Crystal record: Zr6IrBiSb (P-62m)

This crystal was derived from Zr6IrSb2 (P-62m) by replacing 50% of the Sb by Bi in an ordered pattern, then rearranging the Bi and Sb atoms into a pattern of space group P-62m.

We optimised the atoms and lattice with plane-wave r2SCAN in VASP, keeping the symmetry. We then ran OFR2 (VASP) on the result. For comparison we relaxed it with PBEsol (VASP) and the machine-learned potential PET-OMat-S.

Computing times, on virtual CPUs of a shared Intel Xeon server
Method | k-points | One run
r2SCAN (VASP) | 5×5×5 | not given
r2SCAN (GPAW) | 5×5×5 | 64 min on 8 CPUs
PBEsol (VASP) | 5×5×5 | not given
OFR2 (VASP) | 5×5×5 | not given
PET-OMat-S | n/a | under 1 s on 1 CPU
One run is the wall time to compute the 18-atom cell from scratch, at fixed geometry with those k-points, plus any analysis of its bands, orbitals and charges, which differs between methods.

OFR2 is an orbital-free form of r2SCAN, made for metals, which takes the density's Laplacian in place of the kinetic energy density. The density of states is a broadened average over interpolated bands, and can be 20% or more from the value at the Fermi level itself. The k-mesh alone can make changes of about 3% in the density of states, so its trend here is hardly resolved.

Hexagonal, P-62m (No. 189), with a = 7.924 Å, c = 7.371 Å
Zr 6i (0, 0.5984, 0.257), 3f (0, 0.2433, 0), 3g (0, 0.2507, 1/2)
Bi 2c (1/3, 2/3, 0)
Sb 2d (1/3, 2/3, 1/2)
Ir 2e (0, 0, 0.255)

At 0 K, PET-OMat-S finds no imaginary vibration at the zone centre.

Property | r2SCAN | PBEsol | PET-OMat-S | OFR2
Formation energy (eV/atom) | −0.692 | −0.642 | −0.574 | n/a
Volume per atom (Å³) | 22.27 | 21.60 | 22.42 | n/a
Bulk modulus (GPa) | n/a | n/a | 108 | n/a
Density of states within 0.4 eV of E_F (states/eV per atom) | 0.74 | 0.81 | n/a | 0.81

It has no band gap in r2SCAN, and the states at the Fermi level are mainly Zr d.